Relaxed structures: AgTlS

Films of AgTlS with (010) faces were cut to different thicknesses. Each has the bulk's composition, and bare surfaces. The in-plane lattice was held at the bulk's, and all atoms relaxed.

AgTlS (Pnma), relaxed in PBEsol:
{"group": "Pnma", "cell": {"a": 8.886, "b": 4.34, "c": 7.141}, "sites": [["Ag", "4c", 0.2332, 0.25, 0.5744], ["S", "4c", 0.2026, 0.75, 0.412], ["Tl", "4c", 0.0006, 0.75, 0.7761]]}

The (010) surface of AgTlS (Pnma), 4.3 Å film, relaxed in PBEsol:
12
Lattice="7.1401 0 0 0 8.8888 0 0 0 15.1695" pbc="T T F"
Tl 0.494 3.755 5.709
Tl 3.076 8.199 5.709
Ag 3.03 2.743 7.445
S 5.249 3.653 7.444
Ag 0.54 7.187 7.445
S 5.461 8.098 7.444
S 1.679 0.791 7.725
Ag 6.6 1.701 7.725
S 1.891 5.236 7.725
Ag 4.11 6.146 7.725
Tl 4.064 0.689 9.46
Tl 6.646 5.134 9.46

The (010) surface of AgTlS (Pnma), 6.5 Å film, relaxed in PBEsol:
18
Lattice="7.1401 0 0 0 8.8888 0 0 0 17.3389" pbc="T T F"
S 5.927 3.432 6.311
S 4.783 7.876 6.311
Tl 1.567 3.648 6.437
Tl 2.003 8.093 6.437
Ag 4.643 1.414 7.119
Ag 6.067 5.858 7.119
Tl 7.121 0.392 8.669
S 2.578 1.784 8.669
Ag 6.215 3.331 8.669
Tl 3.589 4.836 8.669
S 0.992 6.228 8.669
Ag 4.495 7.775 8.669
Ag 4.643 1.414 10.22
Ag 6.067 5.858 10.22
Tl 1.567 3.648 10.902
Tl 2.003 8.093 10.902
S 5.927 3.432 11.028
S 4.783 7.876 11.028

The (010) surface of AgTlS (Pnma), 6.5 Å film, relaxed in r2SCAN:
18
Lattice="7.1793 0 0 0 9.237 0 0 0 17.3389" pbc="T T F"
S 5.956 3.546 6.297
Tl 1.56 3.754 6.339
S 4.813 8.165 6.297
Tl 2.029 8.373 6.339
Ag 4.661 1.422 7.099
Ag 6.108 6.041 7.099
Tl 0.07 0.499 8.669
S 2.586 1.965 8.669
Ag 6.15 3.465 8.669
Tl 3.519 5.117 8.669
S 1.003 6.584 8.669
Ag 4.618 8.083 8.669
Ag 4.661 1.422 10.24
Ag 6.108 6.041 10.24
S 5.956 3.546 11.042
Tl 1.56 3.754 11
S 4.813 8.165 11.042
Tl 2.029 8.373 11

The (010) surface of AgTlS (Pnma), 8.7 Å film, relaxed in PBEsol:
24
Lattice="7.1401 0 0 0 8.8888 0 0 0 19.5084" pbc="T T F"
S 6.825 2.665 6.347
S 3.885 7.109 6.347
Tl 1.384 0 6.474
Tl 2.186 4.444 6.474
Ag 4.645 2.262 7.075
Ag 6.065 6.706 7.075
S 2.842 1.803 8.566
S 0.729 6.248 8.566
Ag 0.332 2.56 8.679
Ag 3.238 7.005 8.679
Tl 5.593 0.089 8.917
Tl 5.117 4.534 8.917
Tl 2.023 4.355 10.591
Tl 1.547 8.8 10.591
Ag 3.903 1.884 10.829
Ag 6.808 6.328 10.829
S 6.412 2.641 10.942
S 4.299 7.086 10.942
Ag 1.075 2.183 12.433
Ag 2.495 6.627 12.433
Tl 5.756 0 13.034
Tl 4.954 4.444 13.034
S 3.255 1.78 13.162
S 0.315 6.224 13.162

The (010) surface of AgTlS (Pnma), 8.7 Å film, relaxed in r2SCAN:
24
Lattice="7.1793 0 0 0 9.237 0 0 0 19.5084" pbc="T T F"
S 6.699 2.969 6.345
S 4.069 7.588 6.345
Tl 1.956 4.572 6.423
Tl 1.633 9.191 6.423
Ag 4.512 2.411 7.034
Ag 6.257 7.03 7.034
S 2.764 1.823 8.568
S 0.826 6.441 8.568
Ag 0.29 2.62 8.662
Ag 3.3 7.238 8.662
Tl 5.565 0.125 8.768
Tl 5.204 4.743 8.768
Tl 1.975 4.494 10.74
Tl 1.615 9.112 10.74
Ag 3.879 1.999 10.846
Ag 6.89 6.617 10.846
S 6.354 2.796 10.94
S 4.415 7.414 10.94
Ag 0.922 2.207 12.474
Ag 2.667 6.826 12.474
Tl 5.546 0.046 13.085
Tl 5.223 4.665 13.085
S 3.11 1.649 13.163
S 0.48 6.268 13.163
